Relaxed structures: PtZn

Biaxial strain was applied to PtZn in the (001) plane. Positive strain is tensile. The atoms and the rest of the lattice relaxed, so that the only stress is the imposed one.

PtZn (P4/mmm), -2% biaxial strain in the (001) plane, relaxed in PBE (VASP):
{"group": "P4/mmm", "cell": {"a": 2.819, "c": 3.632}, "sites": [["Pt", "1d", 0.5, 0.5, 0.5], ["Zn", "1a", 0, 0, 0]]}

PtZn (P4/mmm), -1% biaxial strain in the (001) plane, relaxed in PBE (VASP):
{"group": "P4/mmm", "cell": {"a": 2.848, "c": 3.585}, "sites": [["Pt", "1d", 0.5, 0.5, 0.5], ["Zn", "1a", 0, 0, 0]]}

PtZn (P4/mmm), +1% biaxial strain in the (001) plane, relaxed in PBE (VASP):
{"group": "P4/mmm", "cell": {"a": 2.906, "c": 3.478}, "sites": [["Pt", "1d", 0.5, 0.5, 0.5], ["Zn", "1a", 0, 0, 0]]}

PtZn (P4/mmm), +2% biaxial strain in the (001) plane, relaxed in PBE (VASP):
{"group": "P4/mmm", "cell": {"a": 2.934, "c": 3.43}, "sites": [["Pt", "1d", 0.5, 0.5, 0.5], ["Zn", "1a", 0, 0, 0]]}

PtZn (P4/mmm), +2% biaxial strain in the (001) plane, other dimensions held, relaxed in PBE (VASP):
{"group": "P4/mmm", "cell": {"a": 2.934, "c": 3.534}, "sites": [["Pt", "1d", 0.5, 0.5, 0.5], ["Zn", "1a", 0, 0, 0]]}
